Relaxed structures: SrMg2PtGe

In SrMg2PtGe, every Mg atom was replaced by Zn or Ag. Each began in the structure of SrMg2PtGe, and the atoms and the lattice relaxed within its symmetry.

SrMg2PtGe (I4mm), relaxed in LDA (VASP):
{"group": "I4mm", "cell": {"a": 4.369, "c": 11.262}, "sites": [["Ge", "2a", 0, 0, 0.3971], ["Mg", "4b", 0, 0.5, 0.2495], ["Pt", "2a", 0, 0, 0.6145], ["Sr", "2a", 0, 0, 0.9989]]}

SrMg2PtGe (I4mm), relaxed in r2SCAN+SOC (our DFT code):
{"group": "I4mm", "cell": {"a": 4.452, "c": 11.319}, "sites": [["Ge", "2a", 0, 0, 0.3969], ["Mg", "4b", 0, 0.5, 0.2498], ["Pt", "2a", 0, 0, 0.6149], ["Sr", "2a", 0, 0, 0.998]]}

SrZn2PtGe (I4mm), relaxed in PBEsol (our DFT code):
{"group": "I4mm", "cell": {"a": 4.308, "c": 10.475}, "sites": [["Ge", "2a", 0, 0, 0.3858], ["Pt", "2a", 0, 0, 0.6193], ["Sr", "2a", 0, 0, 0.0017], ["Zn", "4b", 0, 0.5, 0.2513]]}

SrZn2PtGe (I4mm), relaxed in LDA (VASP):
{"group": "I4mm", "cell": {"a": 4.267, "c": 10.402}, "sites": [["Ge", "2a", 0, 0, 0.3851], ["Pt", "2a", 0, 0, 0.6194], ["Sr", "2a", 0, 0, 0.0017], ["Zn", "4b", 0, 0.5, 0.2516]]}

SrZn2PtGe (I4mm), relaxed in SG4 (VASP):
{"group": "I4mm", "cell": {"a": 4.31, "c": 10.489}, "sites": [["Ge", "2a", 0, 0, 0.386], ["Pt", "2a", 0, 0, 0.6189], ["Sr", "2a", 0, 0, 0.0016], ["Zn", "4b", 0, 0.5, 0.2514]]}

SrZn2PtGe (I4mm), relaxed in r2SCAN+SOC (our DFT code):
{"group": "I4mm", "cell": {"a": 4.341, "c": 10.525}, "sites": [["Ge", "2a", 0, 0, 0.3862], ["Pt", "2a", 0, 0, 0.6196], ["Sr", "2a", 0, 0, 0.0016], ["Zn", "4b", 0, 0.5, 0.251]]}

SrZn2PtGe (I4mm), relaxed in HSE06 (our DFT code):
{"group": "I4mm", "cell": {"a": 4.363, "c": 10.614}, "sites": [["Ge", "2a", 0, 0, 0.3865], ["Pt", "2a", 0, 0, 0.6181], ["Sr", "2a", 0, 0, 0.001], ["Zn", "4b", 0, 0.5, 0.2519]]}

SrAg2PtGe (I4mm), relaxed in PBEsol (our DFT code):
{"group": "I4mm", "cell": {"a": 4.237, "c": 11.465}, "sites": [["Ag", "4b", 0, 0.5, 0.2554], ["Ge", "2a", 0, 0, 0.3885], ["Pt", "2a", 0, 0, 0.5963], ["Sr", "2a", 0, 0, 0.0137]]}

SrAg2PtGe (I4mm), relaxed in LDA (VASP):
{"group": "I4mm", "cell": {"a": 4.182, "c": 11.426}, "sites": [["Ag", "4b", 0, 0.5, 0.2552], ["Ge", "2a", 0, 0, 0.3884], ["Pt", "2a", 0, 0, 0.5966], ["Sr", "2a", 0, 0, 0.014]]}

SrAg2PtGe (I4mm), relaxed in SG4 (VASP):
{"group": "I4mm", "cell": {"a": 4.237, "c": 11.466}, "sites": [["Ag", "4b", 0, 0.5, 0.2555], ["Ge", "2a", 0, 0, 0.3888], ["Pt", "2a", 0, 0, 0.5966], ["Sr", "2a", 0, 0, 0.013]]}

SrAg2PtGe (I4mm), relaxed in r2SCAN+SOC (our DFT code):
{"group": "I4mm", "cell": {"a": 4.318, "c": 11.401}, "sites": [["Ag", "4b", 0, 0.5, 0.2559], ["Ge", "2a", 0, 0, 0.3883], ["Pt", "2a", 0, 0, 0.5967], ["Sr", "2a", 0, 0, 0.0127]]}

SrAg2PtGe (I4mm), relaxed in HSE06 (our DFT code):
{"group": "I4mm", "cell": {"a": 4.306, "c": 11.611}, "sites": [["Ag", "4b", 0, 0.5, 0.2559], ["Ge", "2a", 0, 0, 0.3893], ["Pt", "2a", 0, 0, 0.594], ["Sr", "2a", 0, 0, 0.0142]]}

SrZn2PtGe (I4mm), held on the lattice of SrMg2PtGe, relaxed in r2SCAN (our DFT code):
{"group": "I4mm", "cell": {"a": 4.451, "c": 11.343}, "sites": [["Ge", "2a", 0, 0, 0.3908], ["Pt", "2a", 0, 0, 0.6183], ["Sr", "2a", 0, 0, 0.0028], ["Zn", "4b", 0, 0.5, 0.2488]]}

SrZn2PtGe (I4mm), held on the lattice of SrMg2PtGe, relaxed in PBEsol (our DFT code):
{"group": "I4mm", "cell": {"a": 4.417, "c": 11.344}, "sites": [["Ge", "2a", 0, 0, 0.3922], ["Pt", "2a", 0, 0, 0.6176], ["Sr", "2a", 0, 0, 0.0039], ["Zn", "4b", 0, 0.5, 0.2479]]}

SrZn2PtGe (I4mm), held on the lattice of SrMg2PtGe, relaxed in LDA (VASP):
{"group": "I4mm", "cell": {"a": 4.369, "c": 11.264}, "sites": [["Ge", "2a", 0, 0, 0.391], ["Pt", "2a", 0, 0, 0.6178], ["Sr", "2a", 0, 0, 0.0043], ["Zn", "4b", 0, 0.5, 0.2482]]}

SrZn2PtGe (I4mm), held on the lattice of SrMg2PtGe, relaxed in SG4 (VASP):
{"group": "I4mm", "cell": {"a": 4.42, "c": 11.341}, "sites": [["Ge", "2a", 0, 0, 0.3922], ["Pt", "2a", 0, 0, 0.6173], ["Sr", "2a", 0, 0, 0.0035], ["Zn", "4b", 0, 0.5, 0.2482]]}

SrZn2PtGe (I4mm), held on the lattice of SrMg2PtGe, relaxed in r2SCAN+SOC (our DFT code):
{"group": "I4mm", "cell": {"a": 4.452, "c": 11.319}, "sites": [["Ge", "2a", 0, 0, 0.3921], ["Pt", "2a", 0, 0, 0.6185], ["Sr", "2a", 0, 0, 0.0027], ["Zn", "4b", 0, 0.5, 0.248]]}

SrZn2PtGe (I4mm), held on the lattice of SrMg2PtGe, relaxed in HSE06 (our DFT code):
{"group": "I4mm", "cell": {"a": 4.476, "c": 11.303}, "sites": [["Ge", "2a", 0, 0, 0.3909], ["Pt", "2a", 0, 0, 0.6169], ["Sr", "2a", 0, 0, 0.0017], ["Zn", "4b", 0, 0.5, 0.25]]}
